Relaxed structures: WVS4

Sheets with different numbers of (100) layers were taken from layered WVS4, stacked as in the bulk. Indices refer to the conventional cell of the ordered crystal (C2/m). On the hexagonal axes of the simpler crystal in which V and W aren't told apart, (100) is of the type {0001}. Each sheet stands free in vacuum, and its atoms and in-plane lattice relaxed.

A sheet of WVS4 (C2/m), 1 layer, relaxed in PBE+D3(BJ) (GPAW):
6
Lattice="5.4796 0 0 0 3.1566 0 0 0 16.0546" pbc="T T F"
S 3.7 0 6.505
S 0.892 1.578 6.493
W 1.862 0 8.025
V 4.55 1.578 8.025
S 3.7 0 9.546
S 0.893 1.578 9.557

A sheet of WVS4 (C2/m), 2 layers, relaxed in PBE+D3(BJ) (GPAW):
12
Lattice="5.4678 0 0 0 3.1512 0 0 0 21.945" pbc="T T F"
S 3.689 0 6.49
S 0.886 1.576 6.48
W 1.853 0 8.017
V 4.537 1.576 8.018
S 3.689 0 9.532
S 0.886 1.576 9.544
S 1.859 0 12.401
S 4.524 1.576 12.413
V 3.676 0 13.927
W 0.891 1.576 13.928
S 1.859 0 15.465
S 4.524 1.576 15.455
